Crystal record: Zn4CdS3Se2 (Cm)

This crystal was derived from Cd5S3Se2 (Cm; itself made from CdS by substitution) by replacing 80% of the Cd by Zn in an ordered pattern.

Structure relaxed by PBE in a DFT program. Relaxed separately: the machine-learned potential PET-OMat-S.

Computing times, on virtual CPUs of a shared Intel Xeon (Granite Rapids) server
Method | k-points | One run
PBE | 6×6×6 | 2.9 min on 2 CPUs
PET-OMat-S | n/a | under 1 s on 1 CPU
One run is the wall time to compute the 10-atom cell from scratch, at fixed geometry with those k-points, plus any analysis of its bands, orbitals and charges, which differs between methods.

The formation energy's elemental references include the S8 molecule.

The crystal is monoclinic (Cm). Its primitive cell in extended XYZ format, in Å:
10
Lattice="1.1511 -3.8198 0 5.7708 3.8224 0.0274 1.1819 2.4395 8.5358" pbc="T T T"
S 4.76 3.518 2.226
S 4.622 1.393 5.527
S 2.252 0.679 0.232
Se 2.302 -1.39 3.947
Se 6.88 4.157 7.345
Zn 5.773 3.823 0.108
Zn 5.751 1.733 3.467
Zn 4.563 3.459 6.732
Zn 2.377 0.716 5.223
Cd 3.53 -1.02 1.628

Cd has 3 S at 2.54 to 2.56 and 1 Se at 2.65 Å.

At 0 K, PET-OMat-S finds no imaginary vibration in a supercell of 40 atoms. Its PBE energy of mixing from Cd5S3Se2 and Zn5S3Se2 in the Cm structure is +8 meV/atom.

Property | Method and value
Band gap (eV) | PBE gives 1.32
Formation energy (eV/atom) | PBE gives −0.736, PET-OMat-S gives −0.734
Volume per atom (Å³) | PBE gives 22.55, PET-OMat-S gives 22.62
Bulk modulus (GPa) | PET-OMat-S gives 60
Harmonic-mean electron mass (m_e) | PBE gives 0.124
Harmonic-mean hole mass (m_e) | PBE gives 0.29

In PBE the gap is direct; the valence edge is mainly Se p and S p; the conduction edge is mainly Zn s and S s.